Relaxed structures: Au2HPS4

Biaxial strain was applied to Au2HPS4 in the (001) plane. Positive strain is tensile. Indices refer to the conventional cell of the ordered crystal (P1). The atoms and the rest of the lattice relaxed, so that the only stress is the imposed one.

Au2HPS4 (P1), relaxed in r2SCAN:
8
Lattice="6.1699 0.0996 0.0908 0.2428 3.3436 -5.3667 -2.6713 2.3136 5.5002" pbc="T T T"
S 2.51 3.561 -3.785
Au 4.853 3.598 -1.457
S 4.582 1.503 -0.557
Au 0.412 0.71 0.315
S 2.337 3.535 0.711
P 3.441 1.838 1.226
H 1.502 3.377 1.762
S -1.539 2.189 2.735

Au2HPS4 (P1), relaxed in r2SCAN+D3(BJ):
8
Lattice="5.898 -0.0458 0.1228 0.1236 3.2257 -5.1497 -2.5749 2.2818 5.2538" pbc="T T T"
S 2.291 3.326 -3.446
Au 4.713 3.478 -1.38
S 4.354 1.341 -0.591
Au 0.35 0.456 0.332
S 2.05 3.335 0.631
P 3.263 1.729 1.186
H 1.207 3.137 1.671
S -1.384 2.354 2.579

Au2HPS4 (P1), +1% biaxial strain in the (001) plane, relaxed in r2SCAN:
8
Lattice="6.2298 0.1025 0.0798 0.2598 3.3661 -5.3303 -2.7102 2.347 5.4845" pbc="T T T"
S 2.538 3.608 -3.768
Au 4.894 3.609 -1.449
S 4.627 1.513 -0.552
Au 0.405 0.752 0.33
S 2.385 3.565 0.697
P 3.467 1.856 1.222
H 1.545 3.425 1.746
S -1.582 2.191 2.75

Au2HPS4 (P1), +1% biaxial strain in the (001) plane, relaxed in PBEsol:
8
Lattice="5.9391 0.0021 -0.0108 0.272 3.3759 -5.4163 -2.6962 2.102 5.4201" pbc="T T T"
S 2.441 3.432 -3.934
Au 4.653 3.548 -1.569
S 4.343 1.443 -0.744
Au 0.372 0.538 0.121
S 2.111 3.386 0.69
P 3.297 1.708 1.1
H 1.266 3.076 1.723
S -1.367 2.127 2.669

Au2HPS4 (P1), +2% biaxial strain in the (001) plane, relaxed in r2SCAN:
8
Lattice="6.291 0.1032 0.0579 0.2845 3.3958 -5.2993 -2.7592 2.3743 5.4701" pbc="T T T"
S 2.57 3.663 -3.767
Au 4.935 3.621 -1.453
S 4.666 1.523 -0.558
Au 0.396 0.794 0.335
S 2.435 3.596 0.68
P 3.492 1.872 1.208
H 1.589 3.469 1.727
S -1.625 2.186 2.767

Au2HPS4 (P1), +2% biaxial strain in the (001) plane, relaxed in PBEsol:
8
Lattice="5.9978 0.0022 -0.0208 0.2844 3.4046 -5.3873 -2.7325 2.1276 5.3996" pbc="T T T"
S 2.463 3.475 -3.93
Au 4.684 3.557 -1.567
S 4.384 1.451 -0.743
Au 0.364 0.571 0.129
S 2.161 3.408 0.662
P 3.319 1.716 1.093
H 1.326 3.146 1.715
S -1.418 2.124 2.684

Au2HPS4 (P1), +3% biaxial strain in the (001) plane, relaxed in r2SCAN:
8
Lattice="6.3523 0.1041 0.025 0.3156 3.4296 -5.2733 -2.8152 2.3968 5.4581" pbc="T T T"
S 2.607 3.722 -3.78
Au 4.975 3.635 -1.465
S 4.701 1.536 -0.576
Au 0.383 0.836 0.334
S 2.483 3.625 0.659
P 3.516 1.886 1.186
H 1.633 3.509 1.704
S -1.664 2.175 2.784

Au2HPS4 (P1), +3% biaxial strain in the (001) plane, relaxed in PBEsol:
8
Lattice="6.0565 0.0023 -0.0198 0.2861 3.422 -5.3508 -2.7581 2.1642 5.3776" pbc="T T T"
S 2.473 3.512 -3.903
Au 4.718 3.557 -1.556
S 4.431 1.45 -0.73
Au 0.358 0.61 0.152
S 2.217 3.433 0.639
P 3.343 1.728 1.095
H 1.384 3.218 1.703
S -1.47 2.13 2.699

Au2HPS4 (P1), +3% biaxial strain in the (001) plane, relaxed in r2SCAN+D3(BJ):
8
Lattice="6.0751 -0.0427 0.1657 0.1046 3.2289 -4.9826 -2.6239 2.436 5.1719" pbc="T T T"
S 2.316 3.395 -3.28
Au 4.852 3.484 -1.3
S 4.509 1.349 -0.504
Au 0.341 0.589 0.433
S 2.186 3.42 0.623
P 3.343 1.789 1.226
H 1.34 3.287 1.669
S -1.516 2.413 2.598

Au2HPS4 (P1), +3% biaxial strain in the (001) plane, other dimensions held, relaxed in r2SCAN:
8
Lattice="6.3535 0.1042 0.0948 0.2524 3.4498 -5.3655 -2.7516 2.3767 5.502" pbc="T T T"
S 2.546 3.737 -3.858
Au 4.932 3.633 -1.47
S 4.726 1.549 -0.528
Au 0.405 0.854 0.324
S 2.51 3.631 0.727
P 3.53 1.877 1.234
H 1.657 3.505 1.769
S -1.665 2.14 2.779

Au2HPS4 (P1), +3% biaxial strain in the (001) plane, other dimensions held, relaxed in PBEsol:
8
Lattice="6.0568 0.0017 0.0003 0.266 3.4439 -5.4444 -2.7386 2.1432 5.443" pbc="T T T"
S 2.455 3.521 -4.012
Au 4.686 3.561 -1.583
S 4.438 1.466 -0.715
Au 0.366 0.626 0.14
S 2.231 3.434 0.677
P 3.349 1.719 1.116
H 1.405 3.219 1.746
S -1.477 2.094 2.716
